Trigonal CdZn3Sn2O8 from first principles

The starting structure is that of Zn2SnO4 (Fd-3m), with 1/4 of the Zn replaced by Cd in one ordered arrangement.

We optimised the atoms and lattice with plane-wave r2SCAN in our DFT code, keeping the symmetry. We then ran the hybrid HSE06 (our DFT code) on the result.

Computing times, on virtual CPUs of a shared AMD EPYC server
Method | k-points | One run
r2SCAN (our DFT code) | 5×5×5 | 34 s on 1 CPU
r2SCAN+rVV10 (our DFT code) | 5×5×5 | 91 s on 2 CPUs
LMBJ (VASP) | 5×5×5 | not given
HSE06 (our DFT code) | 3×3×3 | 45 s on 1 CPU
HISS (our DFT code) | 3×3×3 | 52 s on 1 CPU
One run is the wall time to compute the 14-atom cell from scratch, at fixed geometry with those k-points, plus any analysis of its bands, orbitals and charges, which differs between methods.

For the thermal conductivity, force constants were fitted to randomly displaced supercells, with k-meshes of their own, for the phonons' Boltzmann equation with three-phonon, four-phonon and isotope scattering. The crystal is perfect, ordered and at its 0 K volume, and conduction and scattering by electrons are left out. With r2SCAN or PBEsol, half of about 90 measured crystals came within a fifth and nine in ten within a factor of 2, not counting the softest and most anharmonic, for which no value is given. Heat that tunnels between modes is added, by Wigner's formula. Where vibrations are sensitive to thermal motion, as here, PBEsol has typically come out a sixth too low. A random alloy can conduct several times less than an ordered one, and tens of times less if its masses differ widely. A learned potential lacks long-range dipole forces, and is typically 10 to 25% from DFT.

The crystal is trigonal (R-3m). Its primitive cell in extended XYZ format, in Å:
14
Lattice="3.1076 1.7942 5.0666 -3.1076 1.7942 5.0666 0 -3.5884 5.0666" pbc="T T T"
O 0 1.841 8.727
O 0 0 11.431
O 1.594 -0.92 8.727
O -1.594 -0.92 8.727
O 0 -1.841 6.473
O 0 0 3.769
O -1.594 0.92 6.473
O 1.594 0.92 6.473
Zn 0 -1.794 2.533
Zn -1.554 0.897 2.533
Zn 1.554 0.897 2.533
Cd 0 0 0
Sn 0 0 9.442
Sn 0 0 5.758

Band gap (eV): r2SCAN gives 0.93, HSE06 gives 2.00
Formation energy (eV/atom): r2SCAN gives −1.546
Volume per atom (Å³): r2SCAN gives 12.11
Mean lattice thermal conductivity at 300 K (W/(m K)): r2SCAN gives 6.07

In r2SCAN the gap is direct; the valence edge is mainly O p; the conduction edge is mainly Sn s, O s and Zn s. In VASP, PBEsol gives a mean lattice thermal conductivity at 300 K of 6.37 W/(m K) (while in our DFT code it gives 5.77 W/(m K)). The hybrid HISS in our DFT code disagrees on the band gap, giving 2.97 eV. PBEsol in our DFT code disagrees on the band gap, giving 0.26 eV.

At 0 K, r2SCAN finds no imaginary vibration at the zone centre.